Computed properties of Ta2Nb3VGe4 (Amm2)

This crystal was built from TaNb2Ge2 (P4/mbm) by replacing 25% of the Nb by V in an ordered pattern.

r2SCAN: meta-GGA DFT (VASP), gave the structure
PBEsol: plane-wave DFT (VASP), relaxed for itself
PET-OMAD-S: machine-learned potential, relaxed for itself

Computing times, on virtual CPUs of a shared Intel Xeon server
Method | k-points | One run
r2SCAN (VASP) | 5×5×9 | not given
r2SCAN (GPAW) | 5×5×9 | 3.3 min on 8 CPUs
PBEsol (VASP) | 5×5×9 | not given
PET-OMAD-S | n/a | under 1 s on 1 CPU
One run is the wall time to compute the 10-atom cell from scratch, at fixed geometry with those k-points, plus any analysis of its bands, orbitals and charges, which differs between methods.

The density of states is a broadened average over interpolated bands, and can be 20% or more from the value at the Fermi level itself.

Formation energy (eV/atom): r2SCAN gives −0.404, PBEsol gives −0.417, PET-OMAD-S gives −0.431
Volume per atom (Å³): r2SCAN gives 16.19, PBEsol gives 15.91, PET-OMAD-S gives 15.88
Bulk modulus (GPa): PET-OMAD-S gives 178
Density of states within 0.4 eV of E_F (states/eV per atom): r2SCAN gives 0.57, PBEsol gives 0.63

It has no band gap in r2SCAN, and the states at the Fermi level are mainly Nb d, Ta d and V d.

At 0 K, PET-OMAD-S finds a vibration that is very soft or unstable. Its r2SCAN energy of mixing from TaNb2Ge2 and TaV2Ge2 in the P4/mbm structure is +11 meV/atom.

The crystal is orthorhombic (Amm2). Its primitive cell in POSCAR format:
Ta2Nb3VGe4
1.0
6.8083 -0.0469 0
-0.0469 6.8083 0
0 0 3.4934
Ge V Nb Ta
4 1 3 2
Direct
0.3576 0.8576 0
0.6307 0.1307 0
0.1361 0.3761 0
0.8761 0.6361 0
0.1664 0.6664 0.5
0.8338 0.3338 0.5
0.3287 0.1673 0.5
0.6673 0.8287 0.5
0.0007 0.0027 0
0.5027 0.5007 0